Orthorhombic PbGe5C2 from first principles

PbGe5C2 was modelled from SnGe5Si2 (Pmm2; itself made from Ge by substitution) by replacing Sn by Pb, then replacing Si by C.

The DFT code relaxed the cell in r2SCAN, with the DFT code's soft PAW datasets, plane waves to 500 eV, Gaussian smearing of 0.1 eV. A copy was also relaxed with the hybrid HSE06, PBEsol and the hybrid HISS+SOC.

Computing times, on virtual CPUs of a shared Intel Xeon server
Method | k-points | One run
r2SCAN | 9×5×6 | 3.5 min on 1 CPU
PBEsol | 9×5×6 | 1.9 min on 1 CPU
HSE06 | 7×4×5 | 2.9 min on 4 CPUs
HISS+SOC | 7×4×5 | 20 min on 16 CPUs
One run is the wall time to compute the 8-atom cell from scratch, at fixed geometry with those k-points, plus any analysis of its bands, orbitals and charges, which differs between methods.

The formation energy's elemental references include diamond-cubic C. HSE06 tends to make a metal's bands too wide and its moments too large, so a GGA is often nearer to measurement. HISS+SOC tends to make a metal's bands too wide and its moments too large, so a GGA is often nearer to measurement. HISS is a doubly range-separated hybrid on PBE, with exact exchange only at middle range. The density of states is a broadened average over interpolated bands, and can be 20% or more from the value at the Fermi level itself.

Orthorhombic, Pmm2 (No. 25), with a = 3.747 Å, b = 7.474 Å, c = 5.349 Å
C 1a (0, 0, 0.970), 1d (1/2, 1/2, 0.318)
Ge 1c (1/2, 0, 0.177), 2h (1/2, 0.260, 0.479), 2g (0, 0.217, 0.758)
Pb 1b (0, 1/2, 0.059)

At 0 K, r2SCAN finds no imaginary vibration at the zone centre. In r2SCAN it is unstable against its elements.

Property | Method and value
Formation energy (eV/atom) | r2SCAN gives 0.529, HSE06 gives 0.579, PBEsol gives 0.546
Volume per atom (Å³) | r2SCAN gives 18.72, HSE06 gives 18.60, PBEsol gives 18.61, HISS+SOC gives 18.11
Bulk modulus (GPa) | PBEsol gives 85
Density of states within 0.4 eV of E_F (states/eV per atom) | r2SCAN gives 0.07, HSE06 gives 0.04, PBEsol gives 0.09, HISS+SOC gives 0.03
Shear modulus (GPa) | PBEsol gives 58
Debye temperature from elasticity (K) | PBEsol gives 367

It has no band gap in r2SCAN, and the states at the Fermi level are mainly Ge p and C p. It has none in HSE06 or HISS+SOC either.